Crystal record: Ta2SiGe (Immm)

This crystal was built from Ti2SiGe (Pm; itself made from TiSi by substitution) by replacing Ti by Ta.

The geometry is from PBE (VASP, 500 eV cutoff) under symmetry constraints. Values from the machine-learned potential MACE-MPA-0 follow a separate relaxation.

Computing times, on virtual CPUs of a shared server
Method | k-points | One run
PBE (VASP) | 12×12×10 | 4.6 min on 2 CPUs
MACE-MPA-0 | n/a | under 1 s on 1 CPU
One run is the wall time to compute the 4-atom cell from scratch, at fixed geometry with those k-points, plus any analysis of its bands, orbitals and charges, which differs between methods.

A machine-learned potential finds that this structure, once disturbed, distorts and gains at least 85 meV per atom. The density of states is a broadened average over interpolated bands, and can be 20% or more from the value at the Fermi level itself. The Fermi velocity is from interpolated bands, which at times puts it 10 to 20% too low.

The crystal is orthorhombic (Immm). Its primitive cell in JSON:
{"lattice_angstrom": [[-2.3878, 1.7966, 3.8304], [-2.3878, -1.7966, 3.8304], [4.7784, 0.0, -0.0018]], "species": ["Si", "Ta", "Ta", "Ge"], "fractional": [[0.25, 0.25, 0.6992], [0.508, 0.508, 0.4573], [0.992, 0.992, 0.9412], [0.75, 0.75, 0.1992]]}

At 0 K, MACE-MPA-0 finds it unstable, with imaginary vibration at the zone centre (down to 107i cm⁻¹).

Property | PBE | MACE-MPA-0
Formation energy (eV/atom) | −0.135 | −0.141
Volume per atom (Å³) | 16.44 | 16.28
Bulk modulus (GPa) | n/a | 203
Density of states at E_F (states/eV per atom) | 0.46 | n/a
Mean Fermi velocity (10⁵ m/s) | 7.0 | n/a

It has no band gap in PBE, and the states at the Fermi level are mainly Ta d.